Relaxed structures: SrPbTi2O6

In SrPbTi2O6, one Ti atom in 8 was replaced by Nb or Sn. All runs used one cell of 40 atoms, in which the atoms and the lattice relaxed.

Nb substituting for Ti in SrPbTi2O6 (Pmm2), 1 in 8, relaxed in r2SCAN:
40
Lattice="8.0471 0 -0.006 4.0235 7.8533 -0.003 4.0179 0 7.8669" pbc="T T T"
O 5.947 1.963 -0.005
O 5.984 0.006 1.93
O 3.94 1.963 1.862
Ti 5.772 1.963 1.939
O 7.959 1.963 1.865
O 5.984 3.92 1.93
O 10.017 3.938 1.919
Ti 5.772 5.859 1.935
O 7.981 5.891 1.881
Ti 9.795 5.921 1.932
O 12.005 5.889 1.878
O 5.994 7.842 1.922
Nb 9.837 1.963 1.955
O 6.019 1.963 3.92
O 10.054 1.963 3.932
O 6.025 5.884 3.928
O 10.048 5.896 3.925
Pb 7.559 3.95 3.967
Pb 11.641 4.005 4.005
Pb 7.617 7.775 4.008
Pb 11.583 7.829 3.964
Ti 5.769 1.963 5.891
Ti 9.795 1.963 5.945
O 5.985 3.928 5.913
O 10.012 3.93 5.919
Ti 9.798 5.889 5.934
Ti 13.822 5.891 5.931
O 14.035 7.85 5.916
O 10.009 7.852 5.91
O 7.979 1.963 5.967
O 12.003 1.963 5.97
O 7.967 5.899 5.954
O 11.991 5.88 5.951
O 5.957 1.963 7.849
Sr 7.822 3.945 7.845
Sr 11.846 7.835 7.842
Sr 15.834 7.836 7.849
Sr 11.81 3.944 7.852
O 9.962 5.885 7.855
O 13.985 5.895 7.852

Nb substituting for Ti in SrPbTi2O6 (Pmm2), 1 in 8, relaxed in PBEsol:
40
Lattice="7.9692 0 -0.0042 3.9846 7.8267 -0.0021 3.9808 0 7.837" pbc="T T T"
O 5.888 1.957 -0.002
O 5.921 0.007 1.922
O 3.89 1.957 1.858
Ti 5.734 1.957 1.933
O 7.868 1.957 1.862
O 5.921 3.906 1.922
O 9.914 3.928 1.912
Ti 5.728 5.839 1.929
O 7.887 5.87 1.88
Ti 9.713 5.901 1.927
O 11.872 5.87 1.878
O 5.929 7.812 1.914
Nb 9.755 1.957 1.95
O 5.951 1.957 3.906
O 9.946 1.957 3.924
O 5.951 5.864 3.915
O 9.936 5.876 3.913
Pb 7.524 3.94 3.954
Pb 11.569 3.99 3.99
Pb 7.584 7.75 3.992
Pb 11.508 7.8 3.952
Ti 5.725 1.957 5.865
O 7.887 1.957 5.94
Ti 9.714 1.957 5.92
O 11.87 1.957 5.942
O 5.918 3.915 5.898
O 9.906 3.917 5.905
O 7.875 5.878 5.927
Ti 9.717 5.867 5.908
O 11.859 5.862 5.925
Ti 13.702 5.873 5.906
O 9.903 7.825 5.896
O 13.891 7.823 5.903
O 5.896 1.957 7.817
Sr 7.75 3.931 7.815
Sr 11.701 3.931 7.823
O 9.863 5.864 7.828
O 13.848 5.876 7.826
Sr 11.735 7.809 7.813
Sr 15.685 7.809 7.821

Sn substituting for Ti in SrPbTi2O6 (Pmm2), 1 in 8, relaxed in r2SCAN:
40
Lattice="8.0797 0 -0.0028 4.0399 7.8492 -0.0014 4.0373 0 7.8658" pbc="T T T"
Sr 7.816 0.008 0.014
Sr 7.816 3.917 0.014
O 5.977 0 1.928
O 3.975 1.962 1.874
Ti 5.829 1.962 1.941
O 7.917 1.962 1.859
O 5.977 3.925 1.928
O 10.091 3.988 1.922
O 8.021 5.863 1.876
Ti 9.817 5.898 1.95
O 12.061 5.911 1.874
O 6.051 7.786 1.923
Sn 9.93 1.962 1.971
Ti 5.777 5.876 1.951
Pb 7.585 0.014 3.934
O 6.019 1.962 3.925
Pb 7.585 3.91 3.934
O 6.052 5.87 3.928
O 10.092 5.903 3.927
O 10.143 1.962 3.987
Pb 11.682 3.987 3.993
Pb 7.642 7.787 3.995
Ti 5.775 1.962 5.925
O 8.023 1.962 5.931
Ti 9.822 1.962 5.934
O 6.015 3.929 5.903
O 10.061 3.931 5.924
Ti 9.829 5.889 5.943
Ti 13.868 5.885 5.941
O 10.055 7.844 5.901
O 14.101 7.843 5.922
O 12.057 1.962 5.994
O 8.02 5.892 5.967
O 12.06 5.882 5.966
O 6.008 1.962 7.806
O 10.014 5.87 7.85
O 14.053 5.904 7.848
O 9.973 1.962 7.851
Sr 7.858 3.944 7.852
Sr 11.897 7.83 7.851

Sn substituting for Ti in SrPbTi2O6 (Pmm2), 1 in 8, relaxed in PBEsol:
40
Lattice="8.0255 0 -0.0013 4.0127 7.8214 -0.0007 4.0116 0 7.8362" pbc="T T T"
Sr 7.753 0.003 0.008
Sr 7.753 3.908 0.008
O 7.853 1.955 1.845
O 3.953 1.955 1.876
Ti 5.799 1.955 1.938
O 5.933 3.913 1.92
O 10.039 3.979 1.919
O 7.955 5.832 1.875
Ti 5.744 5.852 1.941
Ti 9.757 5.88 1.94
O 11.968 5.9 1.875
O 6.026 7.753 1.919
O 9.946 7.819 1.92
Sn 9.865 1.955 1.967
Pb 7.556 0.007 3.924
O 5.973 1.955 3.913
Pb 7.556 3.903 3.924
O 6.006 5.848 3.918
O 10.019 5.884 3.918
O 10.078 1.955 3.983
Pb 11.628 3.971 3.972
Pb 7.615 7.761 3.973
Ti 5.743 1.955 5.898
O 7.955 1.955 5.899
Ti 9.761 1.955 5.915
O 5.972 3.917 5.885
O 9.988 3.917 5.911
O 7.952 5.868 5.945
Ti 9.768 5.866 5.914
O 11.965 5.864 5.944
Ti 13.781 5.866 5.914
O 9.985 7.815 5.884
O 14.001 7.815 5.91
O 11.965 1.955 5.981
O 5.985 1.955 7.772
O 9.901 1.955 7.823
Sr 7.802 3.931 7.817
O 9.945 5.849 7.824
O 13.958 5.883 7.823
Sr 11.815 7.802 7.817
